Relaxed structures: MgAu2Al

In MgAu2Al, every Mg atom was replaced by Zn, Cd or In. Each began in the structure of MgAu2Al, and the atoms and the lattice relaxed within its symmetry.

MgAu2Al (P4/mmm), relaxed in r2SCAN+SOC (our DFT code):
{"group": "P4/mmm", "cell": {"a": 4.445, "c": 3.34}, "sites": [["Al", "1c", 0.5, 0.5, 0], ["Au", "2e", 0, 0.5, 0.5], ["Mg", "1a", 0, 0, 0]]}

MgAu2Al (P4/mmm), relaxed in rMS-RPBEl (VASP):
{"group": "P4/mmm", "cell": {"a": 4.473, "c": 3.34}, "sites": [["Al", "1c", 0.5, 0.5, 0], ["Au", "2e", 0, 0.5, 0.5], ["Mg", "1a", 0, 0, 0]]}

MgAu2Al (P4/mmm), relaxed in HSE06 (our DFT code):
{"group": "P4/mmm", "cell": {"a": 4.522, "c": 3.265}, "sites": [["Al", "1c", 0.5, 0.5, 0], ["Au", "2e", 0, 0.5, 0.5], ["Mg", "1a", 0, 0, 0]]}

MgAu2Al (P4/mmm), relaxed in HISS+SOC (our DFT code):
{"group": "P4/mmm", "cell": {"a": 4.494, "c": 3.256}, "sites": [["Al", "1c", 0.5, 0.5, 0], ["Au", "2e", 0, 0.5, 0.5], ["Mg", "1a", 0, 0, 0]]}

MgAu2Al (P4/mmm), relaxed in AM05 (SIESTA):
{"group": "P4/mmm", "cell": {"a": 4.47, "c": 3.332}, "sites": [["Al", "1c", 0.5, 0.5, 0], ["Au", "2e", 0, 0.5, 0.5], ["Mg", "1a", 0, 0, 0]]}

ZnAu2Al (P4/mmm), unstable to distortion according to a learned potential, relaxed in PBEsol (our DFT code):
{"group": "P4/mmm", "cell": {"a": 4.403, "c": 3.22}, "sites": [["Al", "1c", 0.5, 0.5, 0], ["Au", "2e", 0, 0.5, 0.5], ["Zn", "1a", 0, 0, 0]]}

ZnAu2Al (P4/mmm), unstable to distortion according to a learned potential, relaxed in r2SCAN+SOC (our DFT code):
{"group": "P4/mmm", "cell": {"a": 4.415, "c": 3.224}, "sites": [["Al", "1c", 0.5, 0.5, 0], ["Au", "2e", 0, 0.5, 0.5], ["Zn", "1a", 0, 0, 0]]}

ZnAu2Al (P4/mmm), unstable to distortion according to a learned potential, relaxed in rMS-RPBEl (VASP):
{"group": "P4/mmm", "cell": {"a": 4.412, "c": 3.244}, "sites": [["Al", "1c", 0.5, 0.5, 0], ["Au", "2e", 0, 0.5, 0.5], ["Zn", "1a", 0, 0, 0]]}

ZnAu2Al (P4/mmm), unstable to distortion according to a learned potential, relaxed in HSE06 (our DFT code):
{"group": "P4/mmm", "cell": {"a": 4.481, "c": 3.179}, "sites": [["Al", "1c", 0.5, 0.5, 0], ["Au", "2e", 0, 0.5, 0.5], ["Zn", "1a", 0, 0, 0]]}

ZnAu2Al (P4/mmm), unstable to distortion according to a learned potential, relaxed in HISS+SOC (our DFT code):
{"group": "P4/mmm", "cell": {"a": 4.455, "c": 3.163}, "sites": [["Al", "1c", 0.5, 0.5, 0], ["Au", "2e", 0, 0.5, 0.5], ["Zn", "1a", 0, 0, 0]]}

ZnAu2Al (P4/mmm), unstable to distortion according to a learned potential, relaxed in AM05 (SIESTA):
{"group": "P4/mmm", "cell": {"a": 4.418, "c": 3.203}, "sites": [["Al", "1c", 0.5, 0.5, 0], ["Au", "2e", 0, 0.5, 0.5], ["Zn", "1a", 0, 0, 0]]}

CdAu2Al (P4/mmm), unstable to distortion according to a learned potential, relaxed in PBEsol (our DFT code):
{"group": "P4/mmm", "cell": {"a": 4.874, "c": 2.915}, "sites": [["Al", "1c", 0.5, 0.5, 0], ["Au", "2e", 0, 0.5, 0.5], ["Cd", "1a", 0, 0, 0]]}

CdAu2Al (P4/mmm), unstable to distortion according to a learned potential, relaxed in r2SCAN+SOC (our DFT code):
{"group": "P4/mmm", "cell": {"a": 4.909, "c": 2.911}, "sites": [["Al", "1c", 0.5, 0.5, 0], ["Au", "2e", 0, 0.5, 0.5], ["Cd", "1a", 0, 0, 0]]}

CdAu2Al (P4/mmm), unstable to distortion according to a learned potential, relaxed in rMS-RPBEl (VASP):
{"group": "P4/mmm", "cell": {"a": 4.894, "c": 2.936}, "sites": [["Al", "1c", 0.5, 0.5, 0], ["Au", "2e", 0, 0.5, 0.5], ["Cd", "1a", 0, 0, 0]]}

CdAu2Al (P4/mmm), unstable to distortion according to a learned potential, relaxed in HSE06 (our DFT code):
{"group": "P4/mmm", "cell": {"a": 4.883, "c": 2.975}, "sites": [["Al", "1c", 0.5, 0.5, 0], ["Au", "2e", 0, 0.5, 0.5], ["Cd", "1a", 0, 0, 0]]}

CdAu2Al (P4/mmm), unstable to distortion according to a learned potential, relaxed in HISS+SOC (our DFT code):
{"group": "P4/mmm", "cell": {"a": 4.856, "c": 2.962}, "sites": [["Al", "1c", 0.5, 0.5, 0], ["Au", "2e", 0, 0.5, 0.5], ["Cd", "1a", 0, 0, 0]]}

InAu2Al (P4/mmm), unstable to distortion according to a learned potential, relaxed in PBEsol (our DFT code):
{"group": "P4/mmm", "cell": {"a": 4.434, "c": 3.68}, "sites": [["Al", "1c", 0.5, 0.5, 0], ["Au", "2e", 0, 0.5, 0.5], ["In", "1a", 0, 0, 0]]}

InAu2Al (P4/mmm), unstable to distortion according to a learned potential, relaxed in r2SCAN+SOC (our DFT code):
{"group": "P4/mmm", "cell": {"a": 4.417, "c": 3.722}, "sites": [["Al", "1c", 0.5, 0.5, 0], ["Au", "2e", 0, 0.5, 0.5], ["In", "1a", 0, 0, 0]]}

InAu2Al (P4/mmm), unstable to distortion according to a learned potential, relaxed in rMS-RPBEl (VASP):
{"group": "P4/mmm", "cell": {"a": 4.482, "c": 3.628}, "sites": [["Al", "1c", 0.5, 0.5, 0], ["Au", "2e", 0, 0.5, 0.5], ["In", "1a", 0, 0, 0]]}

InAu2Al (P4/mmm), unstable to distortion according to a learned potential, relaxed in HSE06 (our DFT code):
{"group": "P4/mmm", "cell": {"a": 4.499, "c": 3.643}, "sites": [["Al", "1c", 0.5, 0.5, 0], ["Au", "2e", 0, 0.5, 0.5], ["In", "1a", 0, 0, 0]]}

InAu2Al (P4/mmm), unstable to distortion according to a learned potential, relaxed in HISS+SOC (our DFT code):
{"group": "P4/mmm", "cell": {"a": 4.368, "c": 3.77}, "sites": [["Al", "1c", 0.5, 0.5, 0], ["Au", "2e", 0, 0.5, 0.5], ["In", "1a", 0, 0, 0]]}

InAu2Al (P4/mmm), unstable to distortion according to a learned potential, relaxed in AM05 (SIESTA):
{"group": "P4/mmm", "cell": {"a": 4.471, "c": 3.665}, "sites": [["Al", "1c", 0.5, 0.5, 0], ["Au", "2e", 0, 0.5, 0.5], ["In", "1a", 0, 0, 0]]}

ZnAu2Al (P4/mmm), held on the lattice of MgAu2Al, relaxed in r2SCAN (our DFT code):
{"group": "P4/mmm", "cell": {"a": 4.459, "c": 3.348}, "sites": [["Al", "1c", 0.5, 0.5, 0], ["Au", "2e", 0, 0.5, 0.5], ["Zn", "1a", 0, 0, 0]]}

ZnAu2Al (P4/mmm), held on the lattice of MgAu2Al, relaxed in PBEsol (our DFT code):
{"group": "P4/mmm", "cell": {"a": 4.447, "c": 3.333}, "sites": [["Al", "1c", 0.5, 0.5, 0], ["Au", "2e", 0, 0.5, 0.5], ["Zn", "1a", 0, 0, 0]]}

ZnAu2Al (P4/mmm), held on the lattice of MgAu2Al, relaxed in r2SCAN+SOC (our DFT code):
{"group": "P4/mmm", "cell": {"a": 4.445, "c": 3.34}, "sites": [["Al", "1c", 0.5, 0.5, 0], ["Au", "2e", 0, 0.5, 0.5], ["Zn", "1a", 0, 0, 0]]}

ZnAu2Al (P4/mmm), held on the lattice of MgAu2Al, relaxed in rMS-RPBEl (VASP):
{"group": "P4/mmm", "cell": {"a": 4.473, "c": 3.34}, "sites": [["Al", "1c", 0.5, 0.5, 0], ["Au", "2e", 0, 0.5, 0.5], ["Zn", "1a", 0, 0, 0]]}

ZnAu2Al (P4/mmm), held on the lattice of MgAu2Al, relaxed in HSE06 (our DFT code):
{"group": "P4/mmm", "cell": {"a": 4.52, "c": 3.267}, "sites": [["Al", "1c", 0.5, 0.5, 0], ["Au", "2e", 0, 0.5, 0.5], ["Zn", "1a", 0, 0, 0]]}

ZnAu2Al (P4/mmm), held on the lattice of MgAu2Al, relaxed in HISS+SOC (our DFT code):
{"group": "P4/mmm", "cell": {"a": 4.494, "c": 3.255}, "sites": [["Al", "1c", 0.5, 0.5, 0], ["Au", "2e", 0, 0.5, 0.5], ["Zn", "1a", 0, 0, 0]]}

ZnAu2Al (P4/mmm), held on the lattice of MgAu2Al, relaxed in AM05 (SIESTA):
{"group": "P4/mmm", "cell": {"a": 4.47, "c": 3.332}, "sites": [["Al", "1c", 0.5, 0.5, 0], ["Au", "2e", 0, 0.5, 0.5], ["Zn", "1a", 0, 0, 0]]}
